Crystal record: Mn5Ge3 (I4/mcm)

This crystal was modelled from Cr5Ge3 (I4/mcm) by replacing Cr by Mn.

Method
We optimised the atoms and lattice with plane-wave r2SCAN in VASP, keeping the symmetry. For comparison we relaxed it with PBEsol (VASP) and the machine-learned potential SevenNet-l3i5.

Computing times, on virtual CPUs of a shared Intel Xeon server
Method | k-points | One run
r2SCAN (VASP) | 8×8×8 | not given
PBEsol (VASP) | 8×8×8 | not given
SevenNet-l3i5 | n/a | under 1 s on 1 CPU
PBEsol+DMFT (w2dynamics) | 8×8×8 | 11 min on 16 CPUs
One run is the wall time to compute the 16-atom cell from scratch, at fixed geometry with those k-points, plus any analysis of its bands, orbitals and charges, which differs between methods. DMFT's k-points and times are for primitive cells, which can have fewer atoms, and one run covers its bands and all the iterations of its loop.

r2SCAN tends to overstate a metal's moments. The formation energy's elemental references include antiferromagnetic fcc Mn. The density of states is a broadened average over interpolated bands, and can be 20% or more from the value at the Fermi level itself. Bulk Mn5Ge3 was computed with parallel spins. At its relaxed geometry under PBEsol, one antiparallel start ends about 55 meV per magnetic atom higher, and no other order was tried. That test may not hold for r2SCAN, which finds much larger moments. A review of the runs doubts the formation energy, as the reference from which the result counts may be unsound.

Properties
Property | r2SCAN | PBEsol | SevenNet-l3i5
Formation energy (eV/atom) | −0.169 | −0.092 | −0.122
Spin moment per atom (μB) | 1.94 | 1.24 | n/a
Volume per atom (Å³) | 14.09 | 12.38 | 13.22
Bulk modulus (GPa) | n/a | n/a | 58
Density of states within 0.4 eV of E_F (states/eV per atom) | 0.59 | 1.05 | n/a

It has no band gap in r2SCAN, and the states at the Fermi level are mainly Mn d. Dynamical mean-field theory (PBEsol+DMFT in w2dynamics; U = 6 eV and J = 0.76 eV on Mn d) describes the paramagnet at 600 K. Such results depend on U and J. The paramagnet is a bad metal, in which d electrons of Mn scatter too strongly to form quasiparticles, so it has no mass enhancement. It has unscreened d moments of up to 2.9 μB.

Experiment
A sample of this composition has been made, with a cell that fits P63/mcm (quoted by Lin et al., 2022).

Stability
At 0 K, SevenNet-l3i5 finds no imaginary vibration at the zone centre.

Structure
data_Mn5Ge3
_symmetry_space_group_name_H-M 'I4/mcm'
_symmetry_Int_Tables_number 140
_cell_length_a 9.476
_cell_length_b 9.476
_cell_length_c 5.022
_cell_angle_alpha 90
_cell_angle_beta 90
_cell_angle_gamma 90
loop_
_atom_site_label
_atom_site_fract_x
_atom_site_fract_y
_atom_site_fract_z
Mn1 0 0.5 0.25
Mn2 0.0784 0.223 0
Ge1 0 0 0.25
Ge2 0.3388 0.1612 0